Relaxed structures: Hf4NO

Films of Hf4NO were cut with (001) or (110) faces. Each has the bulk's composition, and bare surfaces. Indices refer to the conventional cell of the ordered crystal (P21/c). The in-plane lattice was held at the bulk's, and all atoms relaxed.

Hf4NO (P21/c), relaxed in PBEsol:
{"group": "P2_1/c", "cell": {"a": 6.345, "b": 5.071, "c": 6.42, "beta": 119.62}, "sites": [["Hf", "4e", 0.1718, 0.7468, 0.3369], ["Hf", "4e", 0.3353, 0.2485, 0.6653], ["N", "2b", 0.5, 0, 0], ["O", "2a", 0, 0, 0]]}

The (001) surface of Hf4NO (P21/c), 14.0 Å film, relaxed in r2SCAN:
30
Lattice="6.3866 0 0 0 5.0959 0 0 0 26.0149" pbc="T T F"
Hf 4.815 3.92 6.63
Hf 1.528 3.805 6.657
O 3.14 5.067 7.243
N 0.022 5.088 7.279
Hf 1.58 1.277 8.267
Hf 4.811 1.334 8.266
Hf 3.219 3.847 9.293
Hf 6.356 3.881 9.317
N 4.797 2.543 10.148
O 1.585 2.538 10.154
Hf 3.211 1.252 11.098
Hf 6.364 1.285 11.109
Hf 1.626 3.821 12.096
Hf 4.763 3.787 12.088
N 3.192 0 13.007
O 6.386 0 13.007
Hf 1.621 1.309 13.927
Hf 4.758 1.275 13.919
Hf 0.021 3.811 14.906
Hf 3.173 3.844 14.917
N 1.588 2.553 15.867
O 4.799 2.558 15.861
Hf 0.029 1.215 16.698
Hf 3.165 1.249 16.722
Hf 1.573 3.762 17.749
Hf 4.804 3.819 17.748
N 6.363 0.008 18.736
O 3.245 0.029 18.772
Hf 1.57 1.176 19.385
Hf 4.856 1.291 19.358

The (001) surface of Hf4NO (P21/c), 14.0 Å film, relaxed in PBEsol:
30
Lattice="6.3451 0.0001 0 0.0001 5.0716 0 0 0 26.0149" pbc="T T F"
Hf 1.525 3.802 6.694
Hf 4.791 3.883 6.681
O 3.139 0.007 7.337
N 0.014 0.021 7.356
Hf 1.57 1.278 8.289
Hf 4.776 1.317 8.301
Hf 3.196 3.827 9.328
Hf 6.32 3.856 9.351
O 1.577 2.53 10.186
N 4.764 2.532 10.183
Hf 3.188 1.248 11.109
Hf 6.324 1.278 11.119
Hf 1.615 3.803 12.11
Hf 4.734 3.776 12.097
N 3.172 0 13.007
O 6.344 0 13.007
Hf 1.609 1.296 13.918
Hf 4.729 1.269 13.905
Hf 0.019 3.793 14.896
Hf 3.155 3.824 14.906
N 1.579 2.54 15.832
O 4.767 2.542 15.829
Hf 0.023 1.216 16.664
Hf 3.148 1.245 16.687
Hf 1.567 3.755 17.714
Hf 4.773 3.794 17.725
O 3.205 5.065 18.678
N 6.329 5.051 18.659
Hf 1.552 1.189 19.334
Hf 4.818 1.27 19.321

The (110) surface of Hf4NO (P21/c), 9.3 Å film, relaxed in r2SCAN:
30
Lattice="6.4712 0.0037 0 -3.1563 7.5363 0 0 0 21.076" pbc="T T F"
Hf 4.821 1.696 6.547
O 0.132 3.626 6.593
Hf 1.556 1.962 6.687
N 1.668 7.213 6.92
Hf 1.713 5.118 7.074
Hf -1.486 4.918 7.196
Hf 0.012 7.346 8.314
Hf 3.297 7.453 8.356
O 3.267 5.189 8.59
N 1.616 1.431 8.691
Hf 3.252 2.93 8.948
Hf -0.03 2.983 9.031
Hf -1.65 5.344 10.242
Hf 1.606 5.322 10.247
N 4.818 3.139 10.538
O 0.004 6.906 10.538
Hf 4.814 0.932 10.834
Hf 1.558 0.953 10.829
Hf 3.194 3.292 12.045
Hf -0.088 3.345 12.128
N 1.548 4.844 12.385
O -0.102 1.087 12.486
Hf 3.182 6.362 12.72
Hf -0.004 6.466 12.762
Hf 4.65 1.358 13.88
Hf 1.451 1.157 14.002
N -1.66 6.598 14.156
Hf 1.608 4.313 14.389
O 3.032 2.649 14.483
Hf -1.657 4.579 14.529

The (110) surface of Hf4NO (P21/c), 9.3 Å film, relaxed in PBEsol:
30
Lattice="6.4192 -0.0005 0 -3.1358 7.4931 0 0 0 21.076" pbc="T T F"
Hf 4.801 1.708 6.594
O 0.086 3.564 6.632
Hf 1.54 1.928 6.701
N 1.642 7.174 6.93
Hf 1.684 5.074 7.096
Hf -1.504 4.895 7.22
Hf -0.001 7.289 8.33
Hf 3.264 7.394 8.367
O 3.225 5.146 8.626
N 1.597 1.415 8.717
Hf 3.215 2.907 8.957
Hf -0.025 2.966 9.024
Hf 1.589 5.293 10.243
Hf -1.646 5.308 10.255
N 4.777 3.118 10.538
O -0.001 6.864 10.538
Hf 1.546 0.943 10.833
Hf 4.781 0.927 10.821
Hf -0.08 3.329 12.119
Hf 3.16 3.269 12.052
N 1.538 4.821 12.359
O -0.09 1.089 12.45
Hf 3.154 6.335 12.709
Hf 0 6.44 12.746
Hf 4.639 1.341 13.856
Hf 1.45 1.162 13.98
N -1.643 6.555 14.146
O 3.049 2.672 14.444
Hf 1.595 4.308 14.375
Hf -1.666 4.528 14.482
